Trigonal Nb5W3 from first principles

This crystal was derived from W (Pm-3n) by replacing 62.5% of the W by Nb in an ordered pattern.

We optimised the atoms and lattice with plane-wave r2SCAN in our DFT code, keeping the symmetry. For comparison we relaxed it with the hybrid HSE06 (our DFT code), PBEsol (our DFT code) and the machine-learned potential MACE-MPA-0.

Computing times, on virtual CPUs of a shared AMD EPYC server
Method | k-points | One run
r2SCAN (our DFT code) | 7×7×7 | 57 s on 1 CPU
r2SCAN (VASP) | 7×7×7 | not given
PBEsol (our DFT code) | 7×7×7 | 48 s on 1 CPU
revTPSS (VASP) | 7×7×7 | not given
MS-B86bl (VASP) | 7×7×7 | not given
HSE06 (our DFT code) | 6×6×6 | 94 s on 4 CPUs
HISS (our DFT code) | 6×6×6 | 86 s on 4 CPUs
MACE-MPA-0 | n/a | under 1 s on 1 CPU
One run is the wall time to compute the 8-atom cell from scratch, at fixed geometry with those k-points, plus any analysis of its bands, orbitals and charges, which differs between methods.

HSE06 tends to make a metal's bands too wide and its moments too large, so a GGA is often nearer to measurement. The density of states is a broadened average over interpolated bands, and can be 20% or more from the value at the Fermi level itself.

The crystal is trigonal, R32 (No. 155, hexagonal axes), with a = 7.432 Å, c = 8.818 Å. Its sites are Nb 6c (0, 0, 0.263), 9d (0, 0.7570, 0); W 9e (0, 0.2596, 1/2).

At 0 K, r2SCAN finds no imaginary vibration at the zone centre, though the hybrid HISS in our DFT code finds almost no stiffness against one strain. In r2SCAN it is unstable against its elements.

Formation energy (eV/atom): r2SCAN gives 0.154, HSE06 gives 0.155, PBEsol gives 0.154, MACE-MPA-0 gives 0.140
Volume per atom (Å³): r2SCAN gives 17.58, HSE06 gives 17.44, PBEsol gives 17.16, MACE-MPA-0 gives 17.68
Bulk modulus (GPa): HSE06 gives 225, PBEsol gives 218, MACE-MPA-0 gives 204
Density of states within 0.4 eV of E_F (states/eV per atom): r2SCAN gives 0.99, HSE06 gives 0.76, PBEsol gives 1.08

It has no band gap in r2SCAN, and the states at the Fermi level are mainly Nb d and W d. It has none in HSE06 or HISS either.